Tl2VCl5F (I4mm)

This crystal was derived from Tl2VF6 (Fm-3m) by replacing 83.3% of the F by Cl in an ordered pattern.

How was it computed?
r2SCAN: meta-GGA DFT (VASP), gave the structure
HSE06: hybrid DFT (VASP), at the r2SCAN geometry
PBEsol: plane-wave DFT (GPAW), relaxed for itself
SCAN+rVV10: meta-GGA DFT (VASP), at the r2SCAN geometry

Computing times, on virtual CPUs of a shared Intel Xeon server
Method | k-points | One run
r2SCAN (VASP) | 7×7×7 | not given
r2SCAN (GPAW) | 7×7×7 | 21 min on 8 CPUs
PBEsol (GPAW) | 7×7×7 | 4.1 min on 8 CPUs
SCAN+rVV10 (VASP) | 7×7×7 | not given
HSE06 (VASP) | 4×4×4 | not given
PBEsol+DMFT (w2dynamics) | 6×6×6 | not given
One run is the wall time to compute the 9-atom cell from scratch, at fixed geometry with those k-points, plus any analysis of its bands, orbitals and charges, which differs between methods. DMFT's k-points and times are for primitive cells, which can have fewer atoms, and one run covers its bands and all the iterations of its loop.

Spin-orbit coupling is left out of the properties listed below, though the crystal holds Tl. SCAN+rVV10 is the meta-GGA SCAN with nonlocal correlation for dispersion forces. SCAN+rVV10 typically makes a semiconductor's gap 0.8 eV too narrow. The spins were started parallel, and another order may lie lower.

Where are the atoms?
The crystal is tetragonal (I4mm). Its primitive cell in fractional coordinates:
a, b, c = 6.746, 7.091, 6.746 Å; α, β, γ = 58.29°, 63.42°, 58.29°
Cl 0.7722 0.2278 0.2401
Cl 0.2401 0.7599 0.7722
Cl 0.7566 0.2434 0.7566
Cl 0.2401 0.2278 0.7722
Cl 0.7722 0.7599 0.2401
F 0.2037 0.7963 0.2037
V 0.0067 0.9933 0.0067
Tl 0.2541 0.2459 0.2541
Tl 0.7541 0.7459 0.7541

V has 5 Cl at 2.26 to 2.35 and 1 F at 1.78 Å.

What does the calculation predict?
Band gap (eV): r2SCAN gives 0.51, HSE06 gives 1.93, PBEsol gives 0.00, SCAN+rVV10 gives 0.60
Formation energy (eV/atom): r2SCAN gives −1.594, PBEsol gives −1.355
Spin moment per atom (μB): r2SCAN gives 0.11, HSE06 gives 0.11, PBEsol gives 0.11, SCAN+rVV10 gives 0.11
Volume per atom (Å³): r2SCAN gives 25.21, PBEsol gives 23.92
Harmonic-mean electron mass (m_e): r2SCAN gives 2.620
Harmonic-mean hole mass (m_e): r2SCAN gives 1.20

In r2SCAN the valence edge is mainly V d and Cl p; the conduction edge is mainly V d. Dynamical mean-field theory (PBEsol+DMFT in w2dynamics; U = 5.8 eV and J = 0.64 eV on V d; a static U of 4 eV on Cl p and 12 eV on F p) describes the paramagnet at 600 K. Such results depend on U and J, and a gap is typically 0.6 eV off. The paramagnet is an insulator, whose states are 74% V d just below the gap and 83% just above. It has a gap of about 0.3 eV and unscreened d moments of up to 1.1 μB.